Relaxed structures: CdCl2

In CdCl2, one Cd atom in 8 was replaced by Cu or In. All runs used one cell of 24 atoms, in which the atoms and the lattice relaxed.

CdCl2 (P-4m2), relaxed in r2SCAN+D3(BJ):
{"group": "P-4m2", "cell": {"a": 4.074, "c": 5.062}, "sites": [["Cd", "1c", 0.5, 0.5, 0.5], ["Cl", "2g", 0, 0.5, 0.7803]]}

Cu substituting for Cd in CdCl2 (P-4m2), 1 in 8, spin-polarized, relaxed in r2SCAN+D3(BJ):
{"group": "I-42m", "cell": {"a": 11.555, "c": 9.814}, "sites": [["Cd", "2a", 0, 0, 0], ["Cd", "4c", 0, 0.5, 0], ["Cd", "8i", 0.2481, 0.2481, 0.0055], ["Cl", "8i", 0.1187, 0.1187, 0.3846], ["Cl", "8i", 0.1253, 0.1253, 0.8564], ["Cl", "16j", 0.1173, 0.3689, 0.146], ["Cu", "2b", 0, 0, 0.5]]}

Cu substituting for Cd in CdCl2 (P-4m2), 1 in 8, spin-polarized, relaxed in PBE+D3(BJ):
{"group": "I-42m", "cell": {"a": 11.474, "c": 10.202}, "sites": [["Cd", "2a", 0, 0, 0], ["Cd", "4c", 0, 0.5, 0], ["Cd", "8i", 0.2478, 0.2478, 0.0069], ["Cl", "8i", 0.1191, 0.1191, 0.3859], ["Cl", "8i", 0.1254, 0.1254, 0.8586], ["Cl", "16j", 0.1173, 0.3697, 0.1449], ["Cu", "2b", 0, 0, 0.5]]}

In substituting for Cd in CdCl2 (P-4m2), 1 in 8, spin-polarized, relaxed in r2SCAN+D3(BJ):
{"group": "I-42m", "cell": {"a": 11.703, "c": 9.882}, "sites": [["Cd", "2a", 0, 0, 0], ["Cd", "4c", 0, 0.5, 0], ["Cd", "8i", 0.2462, 0.2462, 0.0015], ["Cl", "8i", 0.1232, 0.1232, 0.857], ["Cl", "8i", 0.1318, 0.1318, 0.3547], ["Cl", "16j", 0.1246, 0.3751, 0.64], ["In", "2b", 0, 0, 0.5]]}

In substituting for Cd in CdCl2 (P-4m2), 1 in 8, spin-polarized, relaxed in PBE+D3(BJ):
{"group": "I-42m", "cell": {"a": 11.583, "c": 10.358}, "sites": [["Cd", "2a", 0, 0, 0], ["Cd", "4c", 0, 0.5, 0], ["Cd", "8i", 0.2462, 0.2462, 0.0005], ["Cl", "8i", 0.1231, 0.1231, 0.8589], ["Cl", "8i", 0.1317, 0.1317, 0.3562], ["Cl", "16j", 0.1247, 0.3749, 0.138], ["In", "2b", 0, 0, 0.5]]}
